Relaxed structures: SnWO5

In SnWO5, every Sn atom was replaced by Si, Ge or Hf. Each began in the structure of SnWO5, and the atoms and the lattice relaxed within its symmetry.

SnWO5 (Pmm2), unstable to distortion according to a learned potential, relaxed in PBEsol (VASP):
{"group": "Pmm2", "cell": {"a": 3.764, "b": 7.426, "c": 6.395}, "sites": [["O", "1a", 0, 0, 0.0818], ["O", "1b", 0, 0.5, 0.9599], ["O", "1c", 0.5, 0, 0.4102], ["O", "1d", 0.5, 0.5, 0.5977], ["O", "2g", 0, 0.1916, 0.7174], ["O", "2g", 0, 0.2814, 0.3072], ["O", "2h", 0.5, 0.2526, 0.0061], ["Sn", "1a", 0, 0, 0.4704], ["Sn", "1b", 0, 0.5, 0.4961], ["W", "2g", 0, 0.2476, 0.9983]]}

GeWO5 (Pmm2), held on the lattice of SnWO5, relaxed in PBEsol (VASP):
{"group": "Pmm2", "cell": {"a": 3.764, "b": 7.427, "c": 6.395}, "sites": [["Ge", "1a", 0, 0, 0.5496], ["Ge", "1b", 0, 0.5, 0.4685], ["O", "1a", 0, 0, 0.0684], ["O", "1b", 0, 0.5, 0.9362], ["O", "1c", 0.5, 0, 0.4819], ["O", "1d", 0.5, 0.5, 0.5325], ["O", "2g", 0, 0.1977, 0.711], ["O", "2g", 0, 0.308, 0.2963], ["O", "2h", 0.5, 0.2496, 0.0052], ["W", "2g", 0, 0.2507, 0.006]]}
